Relaxed structures: Ga2AlAsSb2

In Ga2AlAsSb2, one Al atom in 4 was replaced by Si, Cd or Sn. All runs used one cell of 24 atoms, in which the atoms and the lattice relaxed.

Si substituting for Al in Ga2AlAsSb2 (P3m1), 1 in 4, relaxed in r2SCAN (VASP):
{"group": "P3m1", "cell": {"a": 8.514, "c": 10.353}, "sites": [["Al", "3d", 0.0045, 0.5023, 0.018], ["As", "1a", 0, 0, 0.243], ["As", "3d", 0.5002, 0.0003, 0.2534], ["Ga", "1b", "1/3", "2/3", 0.6616], ["Ga", "1c", "2/3", "1/3", 0.3227], ["Ga", "3d", 0.1676, 0.3351, 0.3173], ["Ga", "3d", 0.3309, 0.1654, 0.6659], ["Sb", "1b", "1/3", "2/3", 0.9194], ["Sb", "1c", "2/3", "1/3", 0.5815], ["Sb", "3d", 0.1659, 0.3317, 0.5747], ["Sb", "3d", 0.3332, 0.1666, 0.9243], ["Si", "1a", 0, 0, 0.0111]]}

Si substituting for Al in Ga2AlAsSb2 (P3m1), 1 in 4, relaxed in PBEsol (VASP):
{"group": "P3m1", "cell": {"a": 8.492, "c": 10.323}, "sites": [["Al", "3d", 0.0052, 0.5026, 0.0183], ["As", "1a", 0, 0, 0.2433], ["As", "3d", 0.5002, 0.0004, 0.2546], ["Ga", "1b", "1/3", "2/3", 0.6599], ["Ga", "1c", "2/3", "1/3", 0.323], ["Ga", "3d", 0.1672, 0.3344, 0.3171], ["Ga", "3d", 0.3308, 0.1654, 0.6662], ["Sb", "1b", "1/3", "2/3", 0.9175], ["Sb", "1c", "2/3", "1/3", 0.5819], ["Sb", "3d", 0.1656, 0.3311, 0.5743], ["Sb", "3d", 0.3334, 0.1667, 0.9242], ["Si", "1a", 0, 0, 0.0103]]}

Cd substituting for Al in Ga2AlAsSb2 (P3m1), 1 in 4, relaxed in r2SCAN (VASP):
{"group": "P3m1", "cell": {"a": 8.484, "c": 10.52}, "sites": [["Al", "3d", 0.5004, 0.0008, 0.0149], ["As", "1a", 0, 0, 0.2646], ["As", "3d", 0.0003, 0.5002, 0.2492], ["Cd", "1a", 0, 0, 0.0196], ["Ga", "1b", "1/3", "2/3", 0.6733], ["Ga", "1c", "2/3", "1/3", 0.3172], ["Ga", "3d", 0.1666, 0.3333, 0.3248], ["Ga", "3d", 0.3359, 0.168, 0.6636], ["Sb", "1b", "1/3", "2/3", 0.9238], ["Sb", "1c", "2/3", "1/3", 0.5691], ["Sb", "3d", 0.1685, 0.337, 0.5785], ["Sb", "3d", 0.3434, 0.1717, 0.9132]]}

Cd substituting for Al in Ga2AlAsSb2 (P3m1), 1 in 4, relaxed in PBEsol (VASP):
{"group": "P3m1", "cell": {"a": 8.455, "c": 10.495}, "sites": [["Al", "3d", 0.5006, 0.0011, 0.015], ["As", "1a", 0, 0, 0.2638], ["As", "3d", 0.0005, 0.5003, 0.2501], ["Cd", "1a", 0, 0, 0.0194], ["Ga", "1b", "1/3", "2/3", 0.6729], ["Ga", "1c", "2/3", "1/3", 0.3171], ["Ga", "3d", 0.1666, 0.3332, 0.3248], ["Ga", "3d", 0.3361, 0.1681, 0.6638], ["Sb", "1b", "1/3", "2/3", 0.9231], ["Sb", "1c", "2/3", "1/3", 0.5688], ["Sb", "3d", 0.1684, 0.3368, 0.5782], ["Sb", "3d", 0.3419, 0.1709, 0.9131]]}

Sn substituting for Al in Ga2AlAsSb2 (P3m1), 1 in 4, relaxed in r2SCAN (VASP):
{"group": "P3m1", "cell": {"a": 8.571, "c": 10.458}, "sites": [["Al", "3d", 0.0048, 0.5024, 0.0187], ["As", "1a", 0, 0, 0.2625], ["As", "3d", 0.0004, 0.5002, 0.2526], ["Ga", "1b", "1/3", "2/3", 0.6674], ["Ga", "1c", "2/3", "1/3", 0.3176], ["Ga", "3d", 0.1688, 0.3376, 0.3224], ["Ga", "3d", 0.3347, 0.1673, 0.6612], ["Sb", "1b", "1/3", "2/3", 0.9224], ["Sb", "1c", "2/3", "1/3", 0.5724], ["Sb", "3d", 0.1673, 0.3346, 0.5778], ["Sb", "3d", 0.3537, 0.1768, 0.9168], ["Sn", "1a", 0, 0, 0.0097]]}

Sn substituting for Al in Ga2AlAsSb2 (P3m1), 1 in 4, relaxed in PBEsol (VASP):
{"group": "P3m1", "cell": {"a": 8.545, "c": 10.425}, "sites": [["Al", "3d", 0.0055, 0.5027, 0.0192], ["As", "1a", 0, 0, 0.2625], ["As", "3d", 0.0004, 0.5002, 0.2541], ["Ga", "1b", "1/3", "2/3", 0.6663], ["Ga", "1c", "2/3", "1/3", 0.3179], ["Ga", "3d", 0.1685, 0.337, 0.3221], ["Ga", "3d", 0.3346, 0.1673, 0.6612], ["Sb", "1b", "1/3", "2/3", 0.9211], ["Sb", "1c", "2/3", "1/3", 0.5726], ["Sb", "3d", 0.1671, 0.3343, 0.5775], ["Sb", "3d", 0.3546, 0.1773, 0.9163], ["Sn", "1a", 0, 0, 0.0088]]}
